Relaxed structures: YTlSSe

In YTlSSe, one S atom in 8 was replaced by P, Br or Te. All runs used one cell of 32 atoms, in which the atoms and the lattice relaxed.

YTlSSe (P63mc), relaxed in LC-ωPBE (our DFT code):
{"group": "P6_3mc", "cell": {"a": 4.065, "c": 15.323}, "sites": [["S", "2b", "1/3", "2/3", 0.6522], ["Se", "2b", "1/3", "2/3", 0.3517], ["Tl", "2b", "1/3", "2/3", 0.9981], ["Y", "2a", 0, 0, 0.2443]]}

YTlSSe (P63mc), relaxed in rev-vdW-DF2 (CP2K):
{"group": "P6_3mc", "cell": {"a": 4.07, "c": 15.313}, "sites": [["S", "2b", "1/3", "2/3", 0.6506], ["Se", "2b", "1/3", "2/3", 0.3523], ["Tl", "2b", "1/3", "2/3", 0.9998], ["Y", "2a", 0, 0, 0.2437]]}

P substituting for S in YTlSSe (P63mc), 1 in 8, spin-polarized, relaxed in PBEsol (our DFT code) (doubtful):
{"group": "P3m1", "cell": {"a": 8.058, "c": 14.944}, "sites": [["P", "1a", 0, 0, 0.3587], ["S", "1c", "2/3", "1/3", 0.8513], ["S", "3d", 0.0018, 0.5009, 0.3517], ["S", "3d", 0.167, 0.334, 0.8515], ["Se", "1a", 0, 0, 0.6468], ["Se", "1c", "2/3", "1/3", 0.1472], ["Se", "3d", 0.0007, 0.5003, 0.6462], ["Se", "3d", 0.1662, 0.3323, 0.1467], ["Tl", "1a", 0, 0, 0.9997], ["Tl", "1c", "2/3", "1/3", 0.5057], ["Tl", "3d", 0.1632, 0.3264, 0.4918], ["Tl", "3d", 0.5004, 0.0007, 0.0011], ["Y", "1b", "1/3", "2/3", 0.2564], ["Y", "1b", "1/3", "2/3", 0.7559], ["Y", "3d", 0.3327, 0.1664, 0.258], ["Y", "3d", 0.333, 0.1665, 0.7557]]}

P substituting for S in YTlSSe (P63mc), 1 in 8, spin-polarized, relaxed in r2SCAN (our DFT code, second run):
{"group": "P3m1", "cell": {"a": 8.192, "c": 15.192}, "sites": [["P", "1a", 0, 0, 0.3567], ["S", "1c", "2/3", "1/3", 0.8495], ["S", "3d", 0.0021, 0.5011, 0.3498], ["S", "3d", 0.1671, 0.3343, 0.8495], ["Se", "1a", 0, 0, 0.6486], ["Se", "1c", "2/3", "1/3", 0.1487], ["Se", "3d", 0.0002, 0.5001, 0.6476], ["Se", "3d", 0.1655, 0.331, 0.1492], ["Tl", "1a", 0, 0, 0.001], ["Tl", "1c", "2/3", "1/3", 0.5071], ["Tl", "3d", 0.0005, 0.5002, 0.0004], ["Tl", "3d", 0.1635, 0.3271, 0.4926], ["Y", "1b", "1/3", "2/3", 0.2561], ["Y", "1b", "1/3", "2/3", 0.7552], ["Y", "3d", 0.3329, 0.1664, 0.7554], ["Y", "3d", 0.3356, 0.1678, 0.2577]]}

P substituting for S in YTlSSe (P63mc), 1 in 8, spin-polarized, relaxed in LC-ωPBE (our DFT code):
{"group": "P3m1", "cell": {"a": 8.17, "c": 15.254}, "sites": [["P", "1a", 0, 0, 0.3516], ["S", "1c", "2/3", "1/3", 0.848], ["S", "3d", 0.0009, 0.5005, 0.3487], ["S", "3d", 0.167, 0.334, 0.8474], ["Se", "1a", 0, 0, 0.6482], ["Se", "1c", "2/3", "1/3", 0.147], ["Se", "3d", 0.0001, 0.5, 0.6478], ["Se", "3d", 0.1648, 0.3296, 0.151], ["Tl", "1a", 0, 0, 0.004], ["Tl", "1c", "2/3", "1/3", 0.5048], ["Tl", "3d", 0.0034, 0.5017, 0.9998], ["Tl", "3d", 0.1668, 0.3335, 0.4989], ["Y", "1b", "1/3", "2/3", 0.2561], ["Y", "1b", "1/3", "2/3", 0.7548], ["Y", "3d", 0.3331, 0.1665, 0.7551], ["Y", "3d", 0.3421, 0.171, 0.2564]]}

Br substituting for S in YTlSSe (P63mc), 1 in 8, spin-polarized, relaxed in r2SCAN (our DFT code):
{"group": "P3m1", "cell": {"a": 8.193, "c": 15.588}, "sites": [["Br", "1a", 0, 0, 0.3506], ["S", "1c", "2/3", "1/3", 0.8522], ["S", "3d", 0.1682, 0.3364, 0.8516], ["S", "3d", 0.5035, 0.0071, 0.3406], ["Se", "1a", 0, 0, 0.657], ["Se", "1c", "2/3", "1/3", 0.1392], ["Se", "3d", 0.1664, 0.3328, 0.1477], ["Se", "3d", 0.5018, 0.0037, 0.6546], ["Tl", "1a", 0, 0, 0.0053], ["Tl", "1c", "2/3", "1/3", 0.5041], ["Tl", "3d", 0.0063, 0.5031, 0.9934], ["Tl", "3d", 0.1883, 0.3766, 0.5081], ["Y", "1b", "1/3", "2/3", 0.2568], ["Y", "1b", "1/3", "2/3", 0.7575], ["Y", "3d", 0.3302, 0.1651, 0.7596], ["Y", "3d", 0.3476, 0.1738, 0.2466]]}

Br substituting for S in YTlSSe (P63mc), 1 in 8, spin-polarized, relaxed in PBEsol (our DFT code):
{"group": "P3m1", "cell": {"a": 8.072, "c": 15.231}, "sites": [["Br", "1a", 0, 0, 0.3544], ["S", "1c", "2/3", "1/3", 0.852], ["S", "3d", 0.1674, 0.3349, 0.8521], ["S", "3d", 0.5041, 0.0082, 0.3455], ["Se", "1a", 0, 0, 0.6506], ["Se", "1c", "2/3", "1/3", 0.1373], ["Se", "3d", 0.1673, 0.3347, 0.1473], ["Se", "3d", 0.5016, 0.0031, 0.6511], ["Tl", "1a", 0, 0, 0.0044], ["Tl", "1c", "2/3", "1/3", 0.4988], ["Tl", "3d", 0.0074, 0.5037, 0.9951], ["Tl", "3d", 0.1849, 0.3699, 0.5071], ["Y", "1b", "1/3", "2/3", 0.2603], ["Y", "1b", "1/3", "2/3", 0.7574], ["Y", "3d", 0.3307, 0.1653, 0.7586], ["Y", "3d", 0.348, 0.174, 0.2479]]}

Br substituting for S in YTlSSe (P63mc), 1 in 8, spin-polarized, relaxed in LC-ωPBE (our DFT code):
{"group": "P3m1", "cell": {"a": 8.15, "c": 15.64}, "sites": [["Br", "1a", 0, 0, 0.3489], ["S", "1c", "2/3", "1/3", 0.852], ["S", "3d", 0.1686, 0.3372, 0.8514], ["S", "3d", 0.5031, 0.0062, 0.3389], ["Se", "1a", 0, 0, 0.6588], ["Se", "1c", "2/3", "1/3", 0.1394], ["Se", "3d", 0.166, 0.332, 0.1476], ["Se", "3d", 0.5019, 0.0037, 0.6558], ["Tl", "1a", 0, 0, 0.0072], ["Tl", "1c", "2/3", "1/3", 0.5078], ["Tl", "3d", 0.0055, 0.5028, 0.9928], ["Tl", "3d", 0.1909, 0.3817, 0.5088], ["Y", "1b", "1/3", "2/3", 0.2546], ["Y", "1b", "1/3", "2/3", 0.7577], ["Y", "3d", 0.3297, 0.1648, 0.7597], ["Y", "3d", 0.3473, 0.1737, 0.246]]}

Te substituting for S in YTlSSe (P63mc), 1 in 8, relaxed in r2SCAN (our DFT code):
{"group": "P3m1", "cell": {"a": 8.219, "c": 15.442}, "sites": [["S", "1c", "2/3", "1/3", 0.8496], ["S", "3d", 0.1669, 0.3337, 0.8489], ["S", "3d", 0.5015, 0.0031, 0.343], ["Se", "1a", 0, 0, 0.6486], ["Se", "1c", "2/3", "1/3", 0.1407], ["Se", "3d", 0.1665, 0.3329, 0.1466], ["Se", "3d", 0.5016, 0.0031, 0.6523], ["Te", "1a", 0, 0, 0.3699], ["Tl", "1a", 0, 0, 0.0034], ["Tl", "1c", "2/3", "1/3", 0.4962], ["Tl", "3d", 0.0044, 0.5022, 0.9977], ["Tl", "3d", 0.1784, 0.3569, 0.5073], ["Y", "1b", "1/3", "2/3", 0.2544], ["Y", "1b", "1/3", "2/3", 0.7572], ["Y", "3d", 0.3322, 0.1661, 0.7577], ["Y", "3d", 0.3436, 0.1718, 0.2497]]}

Te substituting for S in YTlSSe (P63mc), 1 in 8, relaxed in PBEsol (our DFT code):
{"group": "P3m1", "cell": {"a": 8.093, "c": 15.173}, "sites": [["S", "1c", "2/3", "1/3", 0.8513], ["S", "3d", 0.1668, 0.3337, 0.8509], ["S", "3d", 0.5016, 0.0031, 0.3454], ["Se", "1a", 0, 0, 0.6465], ["Se", "1c", "2/3", "1/3", 0.1391], ["Se", "3d", 0.1667, 0.3334, 0.1451], ["Se", "3d", 0.5017, 0.0034, 0.6508], ["Te", "1a", 0, 0, 0.372], ["Tl", "1a", 0, 0, 0.0019], ["Tl", "1c", "2/3", "1/3", 0.4959], ["Tl", "3d", 0.0045, 0.5022, 0.9974], ["Tl", "3d", 0.1798, 0.3596, 0.5062], ["Y", "1b", "1/3", "2/3", 0.255], ["Y", "1b", "1/3", "2/3", 0.7573], ["Y", "3d", 0.3319, 0.166, 0.7579], ["Y", "3d", 0.3434, 0.1717, 0.2499]]}

Te substituting for S in YTlSSe (P63mc), 1 in 8, relaxed in HSE06 (our DFT code):
{"group": "P3m1", "cell": {"a": 8.22, "c": 15.477}, "sites": [["S", "1c", "2/3", "1/3", 0.8487], ["S", "3d", 0.167, 0.3339, 0.8478], ["S", "3d", 0.5016, 0.0032, 0.3418], ["Se", "1a", 0, 0, 0.649], ["Se", "1c", "2/3", "1/3", 0.1407], ["Se", "3d", 0.1664, 0.3328, 0.1469], ["Se", "3d", 0.5016, 0.0033, 0.6524], ["Te", "1a", 0, 0, 0.3689], ["Tl", "1a", 0, 0, 0.005], ["Tl", "1c", "2/3", "1/3", 0.4966], ["Tl", "3d", 0.0048, 0.5024, 0.9983], ["Tl", "3d", 0.1771, 0.3541, 0.5085], ["Y", "1b", "1/3", "2/3", 0.2545], ["Y", "1b", "1/3", "2/3", 0.757], ["Y", "3d", 0.3324, 0.1662, 0.7578], ["Y", "3d", 0.344, 0.172, 0.2497]]}

Te substituting for S in YTlSSe (P63mc), 1 in 8, relaxed in LC-ωPBE (our DFT code):
{"group": "P3m1", "cell": {"a": 8.177, "c": 15.444}, "sites": [["S", "1c", "2/3", "1/3", 0.8491], ["S", "3d", 0.1668, 0.3335, 0.8483], ["S", "3d", 0.5017, 0.0035, 0.3425], ["Se", "1a", 0, 0, 0.6486], ["Se", "1c", "2/3", "1/3", 0.1412], ["Se", "3d", 0.1664, 0.3329, 0.1473], ["Se", "3d", 0.5015, 0.0029, 0.6528], ["Te", "1a", 0, 0, 0.3686], ["Tl", "1a", 0, 0, 0.0044], ["Tl", "1c", "2/3", "1/3", 0.4943], ["Tl", "3d", 0.0044, 0.5022, 0.9979], ["Tl", "3d", 0.1772, 0.3545, 0.5083], ["Y", "1b", "1/3", "2/3", 0.2542], ["Y", "1b", "1/3", "2/3", 0.7569], ["Y", "3d", 0.3324, 0.1662, 0.7573], ["Y", "3d", 0.3434, 0.1717, 0.2497]]}

Te substituting for S in YTlSSe (P63mc), 1 in 8, relaxed in rev-vdW-DF2 (CP2K):
{"group": "P3m1", "cell": {"a": 8.188, "c": 15.437}, "sites": [["S", "1c", "2/3", "1/3", 0.8503], ["S", "3d", 0.1668, 0.3336, 0.8498], ["S", "3d", 0.5014, 0.0029, 0.3442], ["Se", "1a", 0, 0, 0.6481], ["Se", "1c", "2/3", "1/3", 0.1406], ["Se", "3d", 0.1665, 0.3331, 0.1464], ["Se", "3d", 0.5017, 0.0033, 0.6521], ["Te", "1a", 0, 0, 0.3703], ["Tl", "1a", 0, 0, 0.001], ["Tl", "1c", "2/3", "1/3", 0.4956], ["Tl", "3d", 0.0042, 0.5021, 0.9972], ["Tl", "3d", 0.1794, 0.3589, 0.5061], ["Y", "1b", "1/3", "2/3", 0.2547], ["Y", "1b", "1/3", "2/3", 0.7574], ["Y", "3d", 0.332, 0.166, 0.7581], ["Y", "3d", 0.3435, 0.1717, 0.2501]]}
